Li2MgGeO4 (C2/m)

This crystal was derived from Li2ZnGeO4 (P-1; itself made from NaNiO2 by substitution) by replacing Zn by Mg.

Method
Structure relaxed by PBEsol in the program Quantum ESPRESSO. Also run on that structure: the hybrid HSE06@PBE (GPAW) and r2SCAN (VASP). Relaxed separately: the machine-learned potential SevenNet-l3i5.

Computing times, on virtual CPUs of a shared server
Method | k-points | One run
PBEsol (Quantum ESPRESSO) | 9×6×9 | 2.3 min on 2 CPUs
r2SCAN (VASP) | 9×6×9 | not given
HSE06@PBE (GPAW) | 5×3×5 | not given
SevenNet-l3i5 | n/a | under 1 s on 1 CPU
One run is the wall time to compute the 8-atom cell from scratch, at fixed geometry with those k-points, plus any analysis of its bands, orbitals and charges, which differs between methods.

Structure
The crystal is monoclinic (C2/m). Its primitive cell in POSCAR format:
Li2MgGeO4
1.0
2.9041 0.1028 -0.045
-0.179 5.0554 -0.0074
-1.3446 -0.9896 4.8154
Li O Mg Ge
2 4 1 1
Direct
0.7419 0.2574 0.4839
0.2581 0.7426 0.5161
0.3887 0.1109 0.7775
0.1126 0.3477 0.2252
0.8874 0.6523 0.7748
0.6113 0.8891 0.2225
0.5 0.5 0
0 0 0

Li has 6 O at 2.03 to 2.27 Å; Mg has 6 O at 2.06 Å; Ge has 6 O at 1.88 to 1.96 Å.

Properties
Property | Method and value
Band gap (eV) | PBEsol gives 3.52, HSE06@PBE gives 5.28, r2SCAN gives 4.26
Formation energy (eV/atom) | PBEsol gives −2.208, SevenNet-l3i5 gives −2.115
Volume per atom (Å³) | PBEsol gives 8.81, SevenNet-l3i5 gives 9.18
Bulk modulus (GPa) | PBEsol gives 113, SevenNet-l3i5 gives 110
Harmonic-mean electron mass (m_e) | PBEsol gives 0.419, r2SCAN gives 0.442
Shear modulus (GPa) | PBEsol gives 71, SevenNet-l3i5 gives 54
Highest TO phonon at Γ (cm⁻¹) | PBEsol gives 612, SevenNet-l3i5 gives 596

In PBEsol the gap is direct; the valence edge is mainly O p. The force field rigid-ion Morse disagrees on the highest TO phonon at Γ, giving 814 cm⁻¹.

Stability
At 0 K, PBEsol finds no imaginary vibration at the zone centre.